Relaxed structures: CGe2Si5

In CGe2Si5, one Ge atom in 8 (site 2 of 2) was replaced by Ga or As. All runs used one cell of 32 atoms, in which the atoms and the lattice relaxed.

CGe2Si5 (R3m), relaxed in PBE (GPAW):
{"group": "R3m", "cell": {"a": 3.746, "c": 37.0}, "sites": [["C", "3a", 0, 0, 0.8145], ["Ge", "3a", 0, 0, 0.3116], ["Ge", "3a", 0, 0, 0.3783], ["Si", "3a", 0, 0, 0.0694], ["Si", "3a", 0, 0, 0.133], ["Si", "3a", 0, 0, 0.5566], ["Si", "3a", 0, 0, 0.6202], ["Si", "3a", 0, 0, 0.8664]]}

Ga substituting for Ge (site 2 of 2) in CGe2Si5 (R3m), 1 in 8, relaxed in PBE (GPAW):
{"group": "R3m", "cell": {"a": 7.464, "c": 37.236}, "sites": [["C", "3a", 0, 0, 0.6853], ["C", "9b", 0.1673, 0.3346, 0.0187], ["Ga", "3a", 0, 0, 0.1861], ["Ge", "3a", 0, 0, 0.121], ["Ge", "9b", 0.0021, 0.501, 0.1885], ["Ge", "9b", 0.1669, 0.3339, 0.4553], ["Si", "3a", 0, 0, 0.3672], ["Si", "3a", 0, 0, 0.4307], ["Si", "3a", 0, 0, 0.6339], ["Si", "3a", 0, 0, 0.88], ["Si", "3a", 0, 0, 0.9433], ["Si", "9b", 0, 0.5, 0.4302], ["Si", "9b", 0.0028, 0.5014, 0.3671], ["Si", "9b", 0.0034, 0.5017, 0.8805], ["Si", "9b", 0.1668, 0.3336, 0.9671], ["Si", "9b", 0.1671, 0.3342, 0.2767]]}

As substituting for Ge (site 2 of 2) in CGe2Si5 (R3m), 1 in 8, relaxed in PBE (GPAW):
{"group": "R3m", "cell": {"a": 7.514, "c": 36.877}, "sites": [["As", "3a", 0, 0, 0.1897], ["C", "3a", 0, 0, 0.6861], ["C", "9b", 0.0208, 0.5104, 0.6858], ["Ge", "3a", 0, 0, 0.1209], ["Ge", "9b", 0.0027, 0.5013, 0.1208], ["Ge", "9b", 0.1674, 0.3348, 0.5211], ["Si", "3a", 0, 0, 0.3649], ["Si", "3a", 0, 0, 0.4289], ["Si", "3a", 0, 0, 0.6342], ["Si", "3a", 0, 0, 0.8792], ["Si", "3a", 0, 0, 0.9425], ["Si", "9b", 0.0004, 0.5002, 0.4305], ["Si", "9b", 0.0012, 0.5006, 0.9449], ["Si", "9b", 0.004, 0.502, 0.6339], ["Si", "9b", 0.1695, 0.3389, 0.2143], ["Si", "9b", 0.1755, 0.3509, 0.6999]]}
